Crystal record: InGa5Te4S2 (Cm)

The starting structure is that of GaTe (C2/m), with 1/3 of the Te replaced by S and 1/6 of the Ga replaced by In in one ordered arrangement.

How was it computed?
The geometry is from r2SCAN+D3(BJ) (our DFT code, 500 eV cutoff) under symmetry constraints. Values from rVV10 (our DFT code) and the machine-learned potential PET-OMAD-S+D3(BJ) follow a separate relaxation.

Computing times, on virtual CPUs of a shared AMD EPYC server
Method | k-points | One run
r2SCAN+D3(BJ) (our DFT code) | 6×6×3 | 3.1 min on 1 CPU
r2SCAN+D3(BJ) (GPAW) | 6×6×3 | not given
rVV10 (our DFT code) | 6×6×3 | 2.5 min on 1 CPU
r2SCAN (GPAW) | 6×6×3 | not given
HSE06+D3(BJ) (our DFT code) | 3×3×2 | 70 s on 2 CPUs
HSE06+D3(BJ) (VASP) | 3×3×2 | not given
PET-OMAD-S+D3(BJ) | n/a | under 1 s on 1 CPU
One run is the wall time to compute the 12-atom cell from scratch, at fixed geometry with those k-points, plus any analysis of its bands, orbitals and charges, which differs between methods. Semilocal runs correct the energies, forces and stresses of HSE06+D3(BJ) (our DFT code) and HSE06+D3(BJ) (VASP) for a coarse k-mesh, and a single run's time leaves them out.

The formation energy's elemental references include the S8 molecule.

Where are the atoms?
data_InGa5Te4S2
_symmetry_space_group_name_H-M 'Cm'
_symmetry_Int_Tables_number 8
_cell_length_a 17.367
_cell_length_b 3.973
_cell_length_c 10.407
_cell_angle_alpha 90
_cell_angle_beta 107.34
_cell_angle_gamma 90
loop_
_atom_site_label
_atom_site_fract_x
_atom_site_fract_y
_atom_site_fract_z
S1 0.84 0 0.9251
S2 0.5634 0 0.3349
Ga1 0.1447 0 0.4127
Ga2 0.2427 0 0.2868
Ga3 0.7593 0 0.7014
Ga4 0.5506 0 0.1064
Ga5 0.4212 0 0.9313
In1 0.8665 0 0.5762
Te1 0.1363 0 0.0438
Te2 0.1559 0 0.6713
Te3 0.8454 0 0.2978
Te4 0.4739 0 0.7123

What is known of its stability?
At 0 K, rVV10 finds no imaginary vibration at the zone centre.

What does the calculation predict?
Property | Method and value
Formation energy (eV/atom) | r2SCAN+D3(BJ) gives −0.503, rVV10 gives −0.414, PET-OMAD-S+D3(BJ) gives −0.361
Bulk modulus (GPa) | rVV10 gives 24, PET-OMAD-S+D3(BJ) gives 27
Shear modulus (GPa) | rVV10 gives 14, PET-OMAD-S+D3(BJ) gives 16